Relaxed structures: Ga2AsSb

In Ga2AsSb, one Ga atom in 16 (next to 1 As and 3 Sb) was replaced by Si, Fe or Sn. All runs used one cell of 32 atoms, in which the atoms and the lattice relaxed.

Ga2AsSb (Pmn21), relaxed in r2SCAN50:
{"group": "Pmn2_1", "cell": {"a": 4.129, "b": 8.269, "c": 5.83}, "sites": [["As", "2a", 0, 0.3839, 0.2492], ["Ga", "2a", 0, 0.1391, 0.0173], ["Ga", "2a", 0, 0.6131, 0.9838], ["Sb", "2a", 0, 0.8687, 0.2498]]}

Si substituting for Ga (next to 1 As and 3 Sb) in Ga2AsSb (Pmn21), 1 in 16, relaxed in r2SCAN:
32
Lattice="-8.3729 -0.0082 -5.8929 8.3729 -0.0082 -5.8929 0 -8.3629 5.8813" pbc="T T T"
Sb -0.011 -1.119 -10.301
Ga -2.099 -1.176 -8.708
Ga 2.093 -1.179 -8.728
As -2.079 -3.226 -7.367
As 2.093 -3.241 -7.381
Ga 0.022 -3.274 -5.997
Ga 4.164 -3.274 -5.997
Ga -4.167 -3.226 -6.003
Ga -0.011 -7.233 -5.799
As -4.191 -5.151 -4.443
As 0.003 -5.181 -4.439
As 4.184 -5.181 -4.439
Sb -4.175 -1.111 -4.409
Sb 0.024 -1.114 -4.404
Sb 4.163 -1.114 -4.404
Ga -6.28 -5.128 -3.084
Ga -2.094 -5.13 -3.057
Ga 2.093 -5.125 -3.084
Ga 6.281 -5.13 -3.057
Ga -2.087 -1.168 -2.815
Si 2.093 -1.17 -2.842
Sb -6.28 -7.284 -1.496
Sb -2.082 -7.272 -1.47
Sb 2.093 -7.256 -1.494
Sb 6.268 -7.272 -1.47
As -2.107 -3.218 -1.474
As 2.093 -3.184 -1.513
Ga -0.019 -3.218 -0.111
Ga -4.176 -7.225 0.094
Ga 0.024 -7.188 0.098
Ga 4.162 -7.188 0.098
As 0.004 -5.143 1.45

Si substituting for Ga (next to 1 As and 3 Sb) in Ga2AsSb (Pmn21), 1 in 16, relaxed in PBEsol:
32
Lattice="-8.3506 -0.0081 -5.8774 8.3506 -0.0081 -5.8774 0 -8.3383 5.8658" pbc="T T T"
Sb -0.012 -1.116 -10.275
Ga -2.095 -1.172 -8.683
Ga 2.088 -1.177 -8.705
As 2.088 -3.234 -7.36
As -2.073 -3.219 -7.345
Ga 0.023 -3.265 -5.981
Ga 4.153 -3.265 -5.981
Ga -4.157 -3.214 -5.99
Ga -0.011 -7.213 -5.784
As 0.002 -5.166 -4.424
As 4.173 -5.166 -4.424
As -4.179 -5.134 -4.43
Sb -4.163 -1.108 -4.397
Sb 0.021 -1.111 -4.395
Sb 4.154 -1.111 -4.395
Ga -6.263 -5.115 -3.078
Ga 2.088 -5.107 -3.076
Ga -2.089 -5.115 -3.05
Ga 6.265 -5.115 -3.05
Ga -2.081 -1.164 -2.806
Si 2.088 -1.164 -2.838
Sb -6.263 -7.264 -1.495
Sb -2.075 -7.249 -1.467
Sb 2.088 -7.235 -1.494
Sb 6.25 -7.249 -1.467
As -2.103 -3.211 -1.467
As 2.088 -3.174 -1.505
Ga -0.018 -3.206 -0.113
Ga -4.164 -7.205 0.094
Ga 0.026 -7.167 0.099
Ga 4.15 -7.167 0.099
As 0.004 -5.125 1.448

Fe substituting for Ga (next to 1 As and 3 Sb) in Ga2AsSb (Pmn21), 1 in 16, spin-polarized, relaxed in r2SCAN:
32
Lattice="-8.3008 0.002 -5.8992 8.3008 0.002 -5.8992 0 -8.366 5.9021" pbc="T T T"
Sb -0.008 -1.092 -10.335
Ga -2.101 -1.161 -8.75
Ga 2.075 -1.164 -8.744
As -2.082 -3.206 -7.385
As 2.075 -3.204 -7.382
Ga -4.155 -3.247 -5.991
Ga -0.004 -3.224 -5.997
Ga 4.154 -3.224 -5.997
Ga 0.014 -7.185 -5.794
As -4.148 -5.156 -4.423
As 0.002 -5.141 -4.433
As 4.149 -5.141 -4.433
Sb -4.142 -1.094 -4.436
Sb 0.064 -1.09 -4.419
Sb 4.087 -1.09 -4.419
Ga -6.226 -5.122 -3.034
Ga -2.071 -5.126 -3.042
Ga 2.075 -5.123 -3.043
Ga 6.222 -5.126 -3.042
Ga -2.049 -1.163 -2.851
Fe 2.075 -1.197 -2.784
Sb -6.226 -7.288 -1.513
Sb -2.082 -7.267 -1.477
Sb 2.075 -7.266 -1.482
Sb 6.232 -7.267 -1.477
As -2.068 -3.208 -1.486
As 2.075 -3.223 -1.475
Ga 0.004 -3.249 -0.092
Ga -4.164 -7.187 0.105
Ga -0.002 -7.199 0.108
Ga 4.152 -7.199 0.108
As -0.002 -5.158 1.476

Fe substituting for Ga (next to 1 As and 3 Sb) in Ga2AsSb (Pmn21), 1 in 16, spin-polarized, relaxed in PBEsol (doubtful):
32
Lattice="-8.2274 0.0009 -5.896 8.2274 0.0009 -5.896 0 -8.3215 5.8973" pbc="T T T"
Sb -0.029 -1.087 -10.333
Ga -2.118 -1.156 -8.736
Ga 2.057 -1.16 -8.743
As -2.07 -3.193 -7.378
As 2.057 -3.196 -7.381
Ga -4.133 -3.233 -5.991
Ga -0.004 -3.196 -5.996
Ga 4.118 -3.196 -5.996
Ga 0.034 -7.144 -5.793
As -4.115 -5.136 -4.419
As 0.006 -5.106 -4.433
As 4.108 -5.106 -4.433
Sb -4.085 -1.088 -4.437
Sb 0.135 -1.088 -4.398
Sb 3.979 -1.088 -4.398
Ga -6.171 -5.119 -3.023
Ga -2.051 -5.102 -3.043
Ga 2.057 -5.07 -3.039
Ga 6.165 -5.102 -3.043
Ga -1.996 -1.157 -2.84
Fe 2.057 -1.195 -2.782
Sb -6.171 -7.317 -1.549
Sb -2.071 -7.229 -1.475
Sb 2.057 -7.218 -1.493
Sb 6.184 -7.229 -1.475
As -2.043 -3.194 -1.482
As 2.057 -3.147 -1.502
Ga 0.019 -3.234 -0.095
Ga 0 -7.172 0.113
Ga 4.113 -7.172 0.113
Ga -4.148 -7.145 0.103
As 0.001 -5.137 1.477

Sn substituting for Ga (next to 1 As and 3 Sb) in Ga2AsSb (Pmn21), 1 in 16, relaxed in r2SCAN:
32
Lattice="-8.4191 0.0003 -5.9197 8.4191 0.0003 -5.9197 0 -8.4302 5.9201" pbc="T T T"
Sb 0.013 -1.113 -10.357
Ga -2.071 -1.177 -8.758
Ga 2.105 -1.173 -8.767
As -2.105 -3.242 -7.409
As 2.105 -3.228 -7.41
Ga -4.178 -3.278 -5.993
Ga -0.001 -3.303 -6.045
Ga 4.21 -3.303 -6.045
Ga -0.037 -7.253 -5.784
Sb -0.119 -1.105 -4.532
Sb 4.329 -1.105 -4.532
As -4.2 -5.198 -4.437
As -0.008 -5.193 -4.437
As 4.217 -5.193 -4.437
Sb -4.223 -1.113 -4.437
Ga -2.104 -5.162 -3.058
Ga 2.105 -5.21 -3.082
Ga 6.313 -5.162 -3.058
Ga -6.314 -5.116 -3.091
Ga -2.139 -1.177 -2.838
Sn 2.105 -1.157 -2.836
Sb -2.11 -7.316 -1.49
Sb 2.105 -7.33 -1.482
Sb 6.32 -7.316 -1.49
As -2.104 -3.242 -1.49
Sb -6.314 -7.161 -1.386
As 2.105 -3.377 -1.404
Ga -0.031 -3.278 -0.073
Ga -4.173 -7.253 0.136
Ga -0.005 -7.22 0.076
Ga 4.214 -7.22 0.076
As -0.009 -5.199 1.483

Sn substituting for Ga (next to 1 As and 3 Sb) in Ga2AsSb (Pmn21), 1 in 16, relaxed in PBEsol:
32
Lattice="-8.3963 0.0002 -5.9036 8.3963 0.0002 -5.9036 0 -8.4023 5.9039" pbc="T T T"
Sb 0.013 -1.11 -10.329
Ga -2.065 -1.174 -8.73
Ga 2.099 -1.169 -8.742
As -2.099 -3.233 -7.385
As 2.099 -3.22 -7.388
Ga -4.167 -3.264 -5.979
Ga 0.001 -3.295 -6.029
Ga 4.197 -3.295 -6.029
Ga -0.039 -7.232 -5.768
Sb -0.125 -1.101 -4.525
Sb 4.323 -1.101 -4.525
As -4.189 -5.179 -4.423
As -0.008 -5.177 -4.422
As 4.206 -5.177 -4.422
Sb -4.211 -1.11 -4.425
Ga 2.099 -5.19 -3.076
Ga -6.297 -5.102 -3.086
Ga -2.098 -5.145 -3.051
Ga 6.296 -5.145 -3.051
Ga -2.133 -1.174 -2.826
Sn 2.099 -1.151 -2.835
Sb -2.104 -7.291 -1.488
Sb 2.099 -7.304 -1.48
Sb 6.302 -7.291 -1.488
As -2.099 -3.233 -1.481
Sb -6.297 -7.137 -1.381
As 2.099 -3.363 -1.399
Ga -0.031 -3.264 -0.075
Ga -4.159 -7.232 0.136
Ga -0.004 -7.195 0.076
Ga 4.202 -7.195 0.076
As -0.01 -5.179 1.481

Sn substituting for Ga (next to 1 As and 3 Sb) in Ga2AsSb (Pmn21), 1 in 16, relaxed in HSE06:
32
Lattice="-8.4656 0.0013 -5.9285 8.4656 0.0013 -5.9285 0 -8.4194 5.9304" pbc="T T T"
Sb 0.012 -1.111 -10.366
Ga -2.081 -1.17 -8.77
Ga 2.116 -1.168 -8.784
As -2.116 -3.237 -7.417
As 2.116 -3.223 -7.415
Ga 0 -3.299 -6.058
Ga 4.233 -3.299 -6.058
Ga -4.2 -3.269 -6.009
Ga -0.037 -7.247 -5.795
Sb -0.114 -1.105 -4.526
Sb 4.347 -1.105 -4.526
As -4.224 -5.189 -4.44
As -0.006 -5.186 -4.44
As 4.239 -5.186 -4.44
Sb -4.245 -1.113 -4.437
Ga -2.115 -5.155 -3.069
Ga 2.116 -5.199 -3.089
Ga 6.348 -5.155 -3.069
Ga -6.349 -5.113 -3.099
Sn 2.116 -1.152 -2.853
Ga -2.151 -1.172 -2.842
Sb -2.121 -7.302 -1.485
Sb 2.116 -7.317 -1.476
Sb 6.354 -7.302 -1.485
As -2.117 -3.238 -1.488
Sb -6.349 -7.165 -1.387
As 2.116 -3.353 -1.41
Ga -0.033 -3.27 -0.08
Ga -4.196 -7.249 0.134
Ga -0.005 -7.213 0.075
Ga 4.238 -7.213 0.075
As -0.009 -5.19 1.488
